Orthorhombic Sb2Te3 from first principles

The starting structure is a calculated one from the Alexandria database (agm003205020).

The geometry is from HSE06 (VASP, 370 eV cutoff) under symmetry constraints. Values from r2SCAN (VASP), the machine-learned potential SevenNet-0 and TPSS (VASP) follow a separate relaxation.

Computing times, on virtual CPUs of a shared Intel Xeon server
Method | k-points | One run
HSE06 (VASP) | 3×3×3 | 5.9 min on 12 CPUs
r2SCAN (VASP) | 5×5×5 | 5.3 min on 2 CPUs
TPSS (VASP) | 5×5×5 | 4.6 min on 2 CPUs
TASK (VASP) | 5×5×5 | 6.8 min on 1 CPU
r2SCAN0 (VASP) | 3×3×3 | 5.3 min on 8 CPUs
SevenNet-0 | n/a | under 1 s on 1 CPU
One run is the wall time to compute the 10-atom cell from scratch, at fixed geometry with those k-points, plus any analysis of its bands, orbitals and charges, which differs between methods. Semilocal runs correct the energies, forces and stresses of HSE06 (VASP) for a coarse k-mesh, and a single run's time leaves them out.

Spin-orbit coupling is left out of the properties listed below, though the crystal holds Sb and Te.

Orthorhombic, Fdd2 (No. 43), with a = 13.442 Å, b = 13.522 Å, c = 7.775 Å
Sb 16b (0.3037, 0.1255, 0.249)
Te 8a (0, 0, 0.683), 16b (0.1043, 0.1968, 0.370)

Sb has 6 Te at 2.86 to 3.37 Å.

At 0 K, PBEsol in the program VASP finds it unstable, with imaginary vibration in a supercell of 20 atoms (down to 29i cm⁻¹).

Property | Method and value
Band gap (eV) | HSE06 gives 0.51, r2SCAN gives 0.22, TPSS gives 0.15
Formation energy (eV/atom) | HSE06 gives −0.044, r2SCAN gives −0.043, SevenNet-0 gives −0.086
Volume per atom (Å³) | HSE06 gives 35.33, r2SCAN gives 35.42, SevenNet-0 gives 35.82, TPSS gives 34.47
Bulk modulus (GPa) | SevenNet-0 gives 16
Shear modulus (GPa) | SevenNet-0 gives 4
Debye temperature from elasticity (K) | SevenNet-0 gives 87
Highest TO phonon at Γ (cm⁻¹) | SevenNet-0 gives 145

PBEsol in the program VASP disagrees on the Debye temperature from elasticity, giving 148 K.

A sample of this composition has been made, with a cell that fits R-3m (Das et al., 2016).